Relaxed structures: GaAlO3

Biaxial strain was applied to GaAlO3 in the (0001) plane. Positive strain is tensile. Indices refer to the conventional cell of the ordered crystal (R3m). The atoms and the rest of the lattice relaxed, so that the only stress is the imposed one.

GaAlO3 (R3m), relaxed in PBE+D3(BJ) (Quantum ESPRESSO):
{"group": "R3m", "cell": {"a": 3.019, "c": 19.75}, "sites": [["Al", "3a", 0, 0, 0.1893], ["Ga", "3a", 0, 0, 0.6748], ["O", "3a", 0, 0, 0.0379], ["O", "3a", 0, 0, 0.5817], ["O", "3a", 0, 0, 0.8192]]}

GaAlO3 (R3m), relaxed in LDA (VASP) (doubtful: it relaxed to a cell whose proportions differ from the given one's by over 8%):
{"group": "R3m", "cell": {"a": 3.073, "c": 17.564}, "sites": [["Al", "3a", 0, 0, 0.8085], ["Ga", "3a", 0, 0, 0.3087], ["O", "3a", 0, 0, 0.1906], ["O", "3a", 0, 0, 0.4203], ["O", "3a", 0, 0, 0.9689]]}

GaAlO3 (R3m), relaxed in r2SCAN+D3(BJ) (VASP):
{"group": "R3m", "cell": {"a": 3.012, "c": 19.141}, "sites": [["Al", "3a", 0, 0, 0.8111], ["Ga", "3a", 0, 0, 0.3224], ["O", "3a", 0, 0, 0.1827], ["O", "3a", 0, 0, 0.4185], ["O", "3a", 0, 0, 0.9623]]}

GaAlO3 (R3m), -1% biaxial strain in the (0001) plane, relaxed in PBE+D3(BJ) (Quantum ESPRESSO):
{"group": "R3m", "cell": {"a": 2.989, "c": 20.161}, "sites": [["Al", "3a", 0, 0, 0.8101], ["Ga", "3a", 0, 0, 0.3272], ["O", "3a", 0, 0, 0.1794], ["O", "3a", 0, 0, 0.418], ["O", "3a", 0, 0, 0.9623]]}

GaAlO3 (R3m), -1% biaxial strain in the (0001) plane, relaxed in LDA (VASP) (doubtful: it relaxed to a cell whose proportions differ from the given one's by over 8%):
{"group": "R3m", "cell": {"a": 3.041, "c": 17.74}, "sites": [["Al", "3a", 0, 0, 0.1905], ["Ga", "3a", 0, 0, 0.689], ["O", "3a", 0, 0, 0.0333], ["O", "3a", 0, 0, 0.5802], ["O", "3a", 0, 0, 0.8099]]}

GaAlO3 (R3m), -1% biaxial strain in the (0001) plane, relaxed in r2SCAN+D3(BJ) (VASP):
{"group": "R3m", "cell": {"a": 2.981, "c": 19.638}, "sites": [["Al", "3a", 0, 0, 0.1894], ["Ga", "3a", 0, 0, 0.6748], ["O", "3a", 0, 0, 0.0376], ["O", "3a", 0, 0, 0.5818], ["O", "3a", 0, 0, 0.8194]]}

GaAlO3 (R3m), -0.5% biaxial strain in the (0001) plane, relaxed in PBE+D3(BJ) (Quantum ESPRESSO):
{"group": "R3m", "cell": {"a": 3.004, "c": 19.968}, "sites": [["Al", "3a", 0, 0, 0.8104], ["Ga", "3a", 0, 0, 0.3263], ["O", "3a", 0, 0, 0.18], ["O", "3a", 0, 0, 0.4182], ["O", "3a", 0, 0, 0.9622]]}

GaAlO3 (R3m), -0.5% biaxial strain in the (0001) plane, relaxed in LDA (VASP) (doubtful: it relaxed to a cell whose proportions differ from the given one's by over 8%):
{"group": "R3m", "cell": {"a": 3.057, "c": 17.637}, "sites": [["Al", "3a", 0, 0, 0.8088], ["Ga", "3a", 0, 0, 0.3094], ["O", "3a", 0, 0, 0.1905], ["O", "3a", 0, 0, 0.4201], ["O", "3a", 0, 0, 0.9682]]}

GaAlO3 (R3m), -0.5% biaxial strain in the (0001) plane, relaxed in r2SCAN+D3(BJ) (VASP):
{"group": "R3m", "cell": {"a": 2.997, "c": 19.371}, "sites": [["Al", "3a", 0, 0, 0.8109], ["Ga", "3a", 0, 0, 0.3237], ["O", "3a", 0, 0, 0.1817], ["O", "3a", 0, 0, 0.4184], ["O", "3a", 0, 0, 0.9623]]}

GaAlO3 (R3m), +0.5% biaxial strain in the (0001) plane, relaxed in PBE+D3(BJ) (Quantum ESPRESSO):
{"group": "R3m", "cell": {"a": 3.034, "c": 19.501}, "sites": [["Al", "3a", 0, 0, 0.811], ["Ga", "3a", 0, 0, 0.3238], ["O", "3a", 0, 0, 0.1817], ["O", "3a", 0, 0, 0.4185], ["O", "3a", 0, 0, 0.962]]}

GaAlO3 (R3m), +0.5% biaxial strain in the (0001) plane, relaxed in LDA (VASP) (doubtful: it relaxed to a cell whose proportions differ from the given one's by over 8%):
{"group": "R3m", "cell": {"a": 3.087, "c": 17.506}, "sites": [["Al", "3a", 0, 0, 0.8083], ["Ga", "3a", 0, 0, 0.3082], ["O", "3a", 0, 0, 0.1906], ["O", "3a", 0, 0, 0.4204], ["O", "3a", 0, 0, 0.9694]]}

GaAlO3 (R3m), +0.5% biaxial strain in the (0001) plane, relaxed in r2SCAN+D3(BJ) (VASP):
{"group": "R3m", "cell": {"a": 3.027, "c": 18.734}, "sites": [["Al", "3a", 0, 0, 0.8112], ["Ga", "3a", 0, 0, 0.3197], ["O", "3a", 0, 0, 0.1847], ["O", "3a", 0, 0, 0.4188], ["O", "3a", 0, 0, 0.9626]]}

GaAlO3 (R3m), +1% biaxial strain in the (0001) plane, relaxed in PBE+D3(BJ) (Quantum ESPRESSO):
{"group": "R3m", "cell": {"a": 3.049, "c": 19.211}, "sites": [["Al", "3a", 0, 0, 0.8113], ["Ga", "3a", 0, 0, 0.3221], ["O", "3a", 0, 0, 0.183], ["O", "3a", 0, 0, 0.4187], ["O", "3a", 0, 0, 0.9619]]}

GaAlO3 (R3m), +1% biaxial strain in the (0001) plane, relaxed in LDA (VASP) (doubtful: it relaxed to a cell whose proportions differ from the given one's by over 8%):
{"group": "R3m", "cell": {"a": 3.103, "c": 17.449}, "sites": [["Al", "3a", 0, 0, 0.1917], ["Ga", "3a", 0, 0, 0.692], ["O", "3a", 0, 0, 0.0304], ["O", "3a", 0, 0, 0.5794], ["O", "3a", 0, 0, 0.8094]]}

GaAlO3 (R3m), +1% biaxial strain in the (0001) plane, relaxed in r2SCAN+D3(BJ) (VASP):
{"group": "R3m", "cell": {"a": 3.042, "c": 18.364}, "sites": [["Al", "3a", 0, 0, 0.811], ["Ga", "3a", 0, 0, 0.3169], ["O", "3a", 0, 0, 0.1866], ["O", "3a", 0, 0, 0.4192], ["O", "3a", 0, 0, 0.9634]]}

GaAlO3 (R3m), +1% biaxial strain in the (0001) plane, other dimensions held, relaxed in PBE+D3(BJ) (Quantum ESPRESSO):
{"group": "R3m", "cell": {"a": 3.049, "c": 19.753}, "sites": [["Al", "3a", 0, 0, 0.8105], ["Ga", "3a", 0, 0, 0.3249], ["O", "3a", 0, 0, 0.1804], ["O", "3a", 0, 0, 0.4183], ["O", "3a", 0, 0, 0.9629]]}

GaAlO3 (R3m), +1% biaxial strain in the (0001) plane, other dimensions held, relaxed in LDA (VASP) (doubtful: it relaxed to a cell whose proportions differ from the given one's by over 8%):
{"group": "R3m", "cell": {"a": 3.103, "c": 17.585}, "sites": [["Al", "3a", 0, 0, 0.1917], ["Ga", "3a", 0, 0, 0.6918], ["O", "3a", 0, 0, 0.0305], ["O", "3a", 0, 0, 0.5795], ["O", "3a", 0, 0, 0.8094]]}

GaAlO3 (R3m), +1% biaxial strain in the (0001) plane, other dimensions held, relaxed in r2SCAN+D3(BJ) (VASP):
{"group": "R3m", "cell": {"a": 3.042, "c": 19.147}, "sites": [["Al", "3a", 0, 0, 0.8109], ["Ga", "3a", 0, 0, 0.322], ["O", "3a", 0, 0, 0.1824], ["O", "3a", 0, 0, 0.4185], ["O", "3a", 0, 0, 0.9632]]}
